Relaxed structures: VMoPtNi

In VMoPtNi, every V atom was replaced by Ti, Ta or W. Each began in the structure of VMoPtNi, and the atoms and the lattice relaxed within its symmetry.

VMoPtNi (Pmmm), relaxed in LDA (VASP):
{"group": "Pmmm", "cell": {"a": 3.573, "b": 3.727, "c": 3.901}, "sites": [["Mo", "1f", 0.5, 0.5, 0], ["Ni", "1g", 0, 0.5, 0.5], ["Pt", "1d", 0.5, 0, 0.5], ["V", "1a", 0, 0, 0]]}

VMoPtNi (Pmmm), relaxed in TM (VASP):
{"group": "Pmmm", "cell": {"a": 3.599, "b": 3.771, "c": 3.945}, "sites": [["Mo", "1f", 0.5, 0.5, 0], ["Ni", "1g", 0, 0.5, 0.5], ["Pt", "1d", 0.5, 0, 0.5], ["V", "1a", 0, 0, 0]]}

VMoPtNi (Pmmm), relaxed in SCAN (VASP):
{"group": "Pmmm", "cell": {"a": 3.592, "b": 3.752, "c": 3.916}, "sites": [["Mo", "1f", 0.5, 0.5, 0], ["Ni", "1g", 0, 0.5, 0.5], ["Pt", "1d", 0.5, 0, 0.5], ["V", "1a", 0, 0, 0]]}

VMoPtNi (Pmmm), relaxed in HSEsol (our DFT code):
{"group": "Pmmm", "cell": {"a": 3.54, "b": 3.723, "c": 3.939}, "sites": [["Mo", "1f", 0.5, 0.5, 0], ["Ni", "1g", 0, 0.5, 0.5], ["Pt", "1d", 0.5, 0, 0.5], ["V", "1a", 0, 0, 0]]}

TiMoPtNi (Pmmm), relaxed in PBEsol (our DFT code):
{"group": "Pmmm", "cell": {"a": 3.671, "b": 3.834, "c": 3.92}, "sites": [["Mo", "1f", 0.5, 0.5, 0], ["Ni", "1g", 0, 0.5, 0.5], ["Pt", "1d", 0.5, 0, 0.5], ["Ti", "1a", 0, 0, 0]]}

TiMoPtNi (Pmmm), relaxed in LDA (VASP):
{"group": "Pmmm", "cell": {"a": 3.641, "b": 3.808, "c": 3.897}, "sites": [["Mo", "1f", 0.5, 0.5, 0], ["Ni", "1g", 0, 0.5, 0.5], ["Pt", "1d", 0.5, 0, 0.5], ["Ti", "1a", 0, 0, 0]]}

TiMoPtNi (Pmmm), relaxed in TM (VASP):
{"group": "Pmmm", "cell": {"a": 3.676, "b": 3.852, "c": 3.938}, "sites": [["Mo", "1f", 0.5, 0.5, 0], ["Ni", "1g", 0, 0.5, 0.5], ["Pt", "1d", 0.5, 0, 0.5], ["Ti", "1a", 0, 0, 0]]}

TiMoPtNi (Pmmm), relaxed in SCAN (VASP):
{"group": "Pmmm", "cell": {"a": 3.702, "b": 3.81, "c": 3.912}, "sites": [["Mo", "1f", 0.5, 0.5, 0], ["Ni", "1g", 0, 0.5, 0.5], ["Pt", "1d", 0.5, 0, 0.5], ["Ti", "1a", 0, 0, 0]]}

TiMoPtNi (Pmmm), relaxed in HSE06 (our DFT code):
{"group": "Pmmm", "cell": {"a": 3.674, "b": 3.817, "c": 3.961}, "sites": [["Mo", "1f", 0.5, 0.5, 0], ["Ni", "1g", 0, 0.5, 0.5], ["Pt", "1d", 0.5, 0, 0.5], ["Ti", "1a", 0, 0, 0]]}

TiMoPtNi (Pmmm), relaxed in HSEsol (our DFT code):
{"group": "Pmmm", "cell": {"a": 3.641, "b": 3.79, "c": 3.932}, "sites": [["Mo", "1f", 0.5, 0.5, 0], ["Ni", "1g", 0, 0.5, 0.5], ["Pt", "1d", 0.5, 0, 0.5], ["Ti", "1a", 0, 0, 0]]}

TaMoPtNi (Pmmm), relaxed in PBEsol (our DFT code):
{"group": "Pmmm", "cell": {"a": 3.8, "b": 3.825, "c": 3.96}, "sites": [["Mo", "1f", 0.5, 0.5, 0], ["Ni", "1g", 0, 0.5, 0.5], ["Pt", "1d", 0.5, 0, 0.5], ["Ta", "1a", 0, 0, 0]]}

TaMoPtNi (Pmmm), relaxed in LDA (VASP):
{"group": "Pmmm", "cell": {"a": 3.783, "b": 3.8, "c": 3.937}, "sites": [["Mo", "1f", 0.5, 0.5, 0], ["Ni", "1g", 0, 0.5, 0.5], ["Pt", "1d", 0.5, 0, 0.5], ["Ta", "1a", 0, 0, 0]]}

TaMoPtNi (Pmmm), relaxed in TM (VASP):
{"group": "Pmmm", "cell": {"a": 3.812, "b": 3.835, "c": 3.971}, "sites": [["Mo", "1f", 0.5, 0.5, 0], ["Ni", "1g", 0, 0.5, 0.5], ["Pt", "1d", 0.5, 0, 0.5], ["Ta", "1a", 0, 0, 0]]}

TaMoPtNi (Pmmm), relaxed in SCAN (VASP):
{"group": "Pmmm", "cell": {"a": 3.794, "b": 3.822, "c": 3.948}, "sites": [["Mo", "1f", 0.5, 0.5, 0], ["Ni", "1g", 0, 0.5, 0.5], ["Pt", "1d", 0.5, 0, 0.5], ["Ta", "1a", 0, 0, 0]]}

TaMoPtNi (Pmmm), relaxed in HSE06 (our DFT code):
{"group": "Pmmm", "cell": {"a": 3.804, "b": 3.83, "c": 3.98}, "sites": [["Mo", "1f", 0.5, 0.5, 0], ["Ni", "1g", 0, 0.5, 0.5], ["Pt", "1d", 0.5, 0, 0.5], ["Ta", "1a", 0, 0, 0]]}

TaMoPtNi (Pmmm), relaxed in HSEsol (our DFT code):
{"group": "Pmmm", "cell": {"a": 3.779, "b": 3.801, "c": 3.951}, "sites": [["Mo", "1f", 0.5, 0.5, 0], ["Ni", "1g", 0, 0.5, 0.5], ["Pt", "1d", 0.5, 0, 0.5], ["Ta", "1a", 0, 0, 0]]}

WMoPtNi (Pmmm), relaxed in PBEsol (our DFT code):
{"group": "Pmmm", "cell": {"a": 3.726, "b": 3.741, "c": 4.01}, "sites": [["Mo", "1f", 0.5, 0.5, 0], ["Ni", "1g", 0, 0.5, 0.5], ["Pt", "1d", 0.5, 0, 0.5], ["W", "1a", 0, 0, 0]]}

WMoPtNi (Pmmm), relaxed in LDA (VASP):
{"group": "Pmmm", "cell": {"a": 3.705, "b": 3.717, "c": 3.99}, "sites": [["Mo", "1f", 0.5, 0.5, 0], ["Ni", "1g", 0, 0.5, 0.5], ["Pt", "1d", 0.5, 0, 0.5], ["W", "1a", 0, 0, 0]]}

WMoPtNi (Pmmm), relaxed in TM (VASP):
{"group": "Pmmm", "cell": {"a": 3.737, "b": 3.754, "c": 4.022}, "sites": [["Mo", "1f", 0.5, 0.5, 0], ["Ni", "1g", 0, 0.5, 0.5], ["Pt", "1d", 0.5, 0, 0.5], ["W", "1a", 0, 0, 0]]}

WMoPtNi (Pmmm), relaxed in SCAN (VASP):
{"group": "Pmmm", "cell": {"a": 3.694, "b": 3.754, "c": 4.008}, "sites": [["Mo", "1f", 0.5, 0.5, 0], ["Ni", "1g", 0, 0.5, 0.5], ["Pt", "1d", 0.5, 0, 0.5], ["W", "1a", 0, 0, 0]]}

WMoPtNi (Pmmm), relaxed in HSE06 (our DFT code):
{"group": "Pmmm", "cell": {"a": 3.701, "b": 3.739, "c": 4.051}, "sites": [["Mo", "1f", 0.5, 0.5, 0], ["Ni", "1g", 0, 0.5, 0.5], ["Pt", "1d", 0.5, 0, 0.5], ["W", "1a", 0, 0, 0]]}

WMoPtNi (Pmmm), relaxed in HSEsol (our DFT code):
{"group": "Pmmm", "cell": {"a": 3.681, "b": 3.709, "c": 4.021}, "sites": [["Mo", "1f", 0.5, 0.5, 0], ["Ni", "1g", 0, 0.5, 0.5], ["Pt", "1d", 0.5, 0, 0.5], ["W", "1a", 0, 0, 0]]}

TiMoPtNi (Pmmm), held on the lattice of VMoPtNi, spin-polarized, relaxed in r2SCAN (our DFT code):
{"group": "Pmmm", "cell": {"a": 3.597, "b": 3.777, "c": 3.956}, "sites": [["Mo", "1f", 0.5, 0.5, 0], ["Ni", "1g", 0, 0.5, 0.5], ["Pt", "1d", 0.5, 0, 0.5], ["Ti", "1a", 0, 0, 0]]}

TiMoPtNi (Pmmm), held on the lattice of VMoPtNi, spin-polarized, relaxed in PBEsol (our DFT code):
{"group": "Pmmm", "cell": {"a": 3.596, "b": 3.75, "c": 3.924}, "sites": [["Mo", "1f", 0.5, 0.5, 0], ["Ni", "1g", 0, 0.5, 0.5], ["Pt", "1d", 0.5, 0, 0.5], ["Ti", "1a", 0, 0, 0]]}

TiMoPtNi (Pmmm), held on the lattice of VMoPtNi, spin-polarized, relaxed in LDA (VASP):
{"group": "Pmmm", "cell": {"a": 3.573, "b": 3.727, "c": 3.901}, "sites": [["Mo", "1f", 0.5, 0.5, 0], ["Ni", "1g", 0, 0.5, 0.5], ["Pt", "1d", 0.5, 0, 0.5], ["Ti", "1a", 0, 0, 0]]}

TiMoPtNi (Pmmm), held on the lattice of VMoPtNi, spin-polarized, relaxed in TM (VASP):
{"group": "Pmmm", "cell": {"a": 3.598, "b": 3.772, "c": 3.944}, "sites": [["Mo", "1f", 0.5, 0.5, 0], ["Ni", "1g", 0, 0.5, 0.5], ["Pt", "1d", 0.5, 0, 0.5], ["Ti", "1a", 0, 0, 0]]}

TiMoPtNi (Pmmm), held on the lattice of VMoPtNi, spin-polarized, relaxed in SCAN (VASP):
{"group": "Pmmm", "cell": {"a": 3.592, "b": 3.751, "c": 3.916}, "sites": [["Mo", "1f", 0.5, 0.5, 0], ["Ni", "1g", 0, 0.5, 0.5], ["Pt", "1d", 0.5, 0, 0.5], ["Ti", "1a", 0, 0, 0]]}

TiMoPtNi (Pmmm), held on the lattice of VMoPtNi, spin-polarized, relaxed in HSE06 (our DFT code):
{"group": "Pmmm", "cell": {"a": 3.562, "b": 3.752, "c": 3.975}, "sites": [["Mo", "1f", 0.5, 0.5, 0], ["Ni", "1g", 0, 0.5, 0.5], ["Pt", "1d", 0.5, 0, 0.5], ["Ti", "1a", 0, 0, 0]]}
